Relaxed structures: Sr3Cr2O8

Films of Sr3Cr2O8 with (100) faces were cut to different thicknesses. Each has the bulk's composition, and bare surfaces. Indices refer to the conventional cell of the ordered crystal (C2). The in-plane lattice was held at the bulk's, and all atoms relaxed.

Sr3Cr2O8 (C2), spin-polarized, relaxed in PBEsol:
{"group": "C2", "cell": {"a": 9.56, "b": 5.512, "c": 7.407, "beta": 115.45}, "sites": [["Cr", "4c", 0.0938, 0.5405, 0.2821], ["O", "4c", 0.0161, 0.2866, 0.7985], ["O", "4c", 0.0216, 0.7863, 0.8137], ["O", "4c", 0.1759, 0.5704, 0.5319], ["O", "4c", 0.2313, 0.5387, 0.1944], ["Sr", "2b", 0, 0.0116, 0.5], ["Sr", "4c", 0.2035, 0.0407, 0.1101]]}

The (100) surface of Sr3Cr2O8 (C2), 4.3 Å film, spin-polarized, relaxed in r2SCAN:
13
Lattice="5.5561 0 0 0 7.442 0 0 0 16.9929" pbc="T T F"
O 0.001 1.054 6.365
Sr 3.144 1.675 6.925
O 0.641 5.854 7.001
Cr 0.238 7.355 7.584
O 4.273 0.007 8.445
O 1.658 0.281 8.514
O 1.658 3.031 8.479
O 4.273 3.305 8.548
Sr 2.597 5.377 8.496
Cr 0.238 3.399 9.409
O 0.641 4.901 9.992
Sr 3.144 1.637 10.068
O 0.001 2.258 10.628

The (100) surface of Sr3Cr2O8 (C2), 4.3 Å film, spin-polarized, relaxed in PBEsol:
13
Lattice="5.5116 0 0 0 7.4066 0 0 0 16.9929" pbc="T T F"
O 0.013 1.046 6.376
Sr 3.131 1.655 6.932
O 0.615 5.816 7.019
Cr 0.238 7.322 7.609
O 4.23 0.015 8.465
O 1.652 0.285 8.53
O 1.652 3.012 8.463
O 4.23 3.282 8.528
Sr 2.57 5.352 8.496
Cr 0.238 3.381 9.384
O 0.615 4.887 9.974
Sr 3.131 1.641 10.06
O 0.013 2.251 10.617

The (100) surface of Sr3Cr2O8 (C2), 8.6 Å film, spin-polarized, relaxed in r2SCAN:
26
Lattice="5.5561 0 0 0 7.442 0 0 0 21.3087" pbc="T T F"
O 0.789 0.075 5.835
O 0.776 4.911 6.492
Cr 0.371 6.394 6.942
Sr 2.785 1.065 7.149
O 4.31 6.508 7.385
O 1.347 6.781 8.271
O 4.264 2.263 8.623
O 1.684 2.668 8.583
Sr 2.98 4.816 8.809
Cr 0.149 2.869 9.365
O 5.369 4.5 9.937
O 3.115 6.805 10.452
Sr 0.126 6.865 10.483
Sr 2.904 1.825 10.826
O 0.337 1.885 10.857
O 2.591 4.19 11.371
Cr 2.927 5.821 11.943
Sr 0.202 3.874 12.499
O 4.462 6.022 12.726
O 1.485 6.427 12.686
O 4.125 1.909 13.038
O 1.532 2.183 13.924
Sr 0.007 0.183 14.16
Cr 3.149 2.296 14.367
O 3.554 3.779 14.817
O 3.567 1.173 15.474

The (100) surface of Sr3Cr2O8 (C2), 8.6 Å film, spin-polarized, relaxed in PBEsol:
26
Lattice="5.5116 0 0 0 7.4066 0 0 0 21.3087" pbc="T T F"
O 0.72 0.391 6.037
O 0.931 5.202 6.871
Sr 2.822 1.248 7.044
Cr 0.38 6.695 7.223
O 4.255 6.755 7.705
O 4.148 2.695 8.513
O 1.609 2.762 8.471
O 1.373 7.198 8.523
Sr 2.744 5.008 8.775
Cr 0.133 3.028 9.271
O 0.157 4.605 9.972
Sr 2.825 1.786 10.606
O 0.231 1.937 10.645
O 2.987 6.712 10.664
Sr 0.069 6.863 10.703
O 2.913 4.043 11.337
Cr 2.889 5.62 12.037
Sr 5.5 3.641 12.534
O 4.129 1.451 12.785
O 4.365 5.887 12.838
O 1.392 5.954 12.796
O 1.5 1.894 13.603
Cr 3.136 1.954 14.086
Sr 0.066 7.401 14.265
O 3.687 3.447 14.438
O 3.475 0.852 15.271

The (100) surface of Sr3Cr2O8 (C2), 12.9 Å film, spin-polarized, relaxed in r2SCAN:
39
Lattice="5.5561 0 0 0 7.442 0 0 0 25.6245" pbc="T T F"
O 0.688 0.714 6.157
Sr 2.916 1.493 6.904
O 0.964 5.579 6.889
Cr 0.413 7.038 7.359
O 4.331 7.114 7.823
O 4.224 3.014 8.293
O 1.593 2.951 8.391
O 1.467 0.043 8.633
Sr 2.826 5.18 8.709
Cr 0.118 3.238 9.173
O 0.103 4.816 9.795
Sr 2.917 1.653 10.349
O 0.048 2.078 10.434
O 3.111 6.597 10.757
Sr 0.197 6.978 11.058
O 2.732 3.885 11.172
Cr 3.004 5.363 11.977
O 1.646 1.059 12.606
O 4.438 1.179 12.73
Sr 0.389 3.313 12.812
O 4.438 5.447 12.894
O 1.646 5.567 13.018
Cr 3.004 1.263 13.648
O 2.732 2.741 14.452
Sr 0.197 7.09 14.566
O 3.111 0.029 14.867
O 0.048 4.548 15.19
Sr 2.917 4.972 15.275
O 0.103 1.81 15.83
Cr 0.118 3.388 16.452
Sr 2.826 1.446 16.916
O 1.467 6.583 16.992
O 1.593 3.675 17.233
O 4.224 3.612 17.331
O 4.331 6.954 17.801
Cr 0.413 7.03 18.266
O 0.964 1.047 18.736
Sr 2.916 5.132 18.721
O 0.688 5.911 19.467

The (100) surface of Sr3Cr2O8 (C2), 12.9 Å film, spin-polarized, relaxed in PBEsol:
39
Lattice="5.5116 0 0 0 7.4066 0 0 0 25.6245" pbc="T T F"
O 0.683 0.713 6.19
O 0.93 5.531 6.941
Sr 2.884 1.481 6.951
Cr 0.396 7.008 7.392
O 4.265 7.07 7.856
O 4.196 3.005 8.318
O 1.583 2.926 8.405
O 1.444 0.049 8.67
Sr 2.758 5.155 8.727
Cr 0.12 3.225 9.216
O 0.181 4.785 9.876
Sr 2.895 1.639 10.359
O 0.046 2.061 10.474
O 3.069 6.566 10.766
Sr 0.2 6.944 11.07
O 2.767 3.843 11.197
Cr 2.984 5.334 11.98
O 1.628 1.052 12.613
O 4.415 1.158 12.732
Sr 0.369 3.297 12.812
O 4.415 5.437 12.892
O 1.628 5.543 13.012
Cr 2.984 1.261 13.645
O 2.767 2.751 14.427
Sr 0.2 7.057 14.554
O 3.069 0.028 14.859
O 0.046 4.533 15.151
Sr 2.895 4.955 15.265
O 0.181 1.809 15.749
Cr 0.12 3.37 16.408
Sr 2.758 1.439 16.898
O 1.444 6.546 16.954
O 1.583 3.669 17.22
O 4.196 3.59 17.306
O 4.265 6.931 17.769
Cr 0.396 6.993 18.233
O 0.93 1.063 18.683
Sr 2.884 5.113 18.674
O 0.683 5.881 19.435
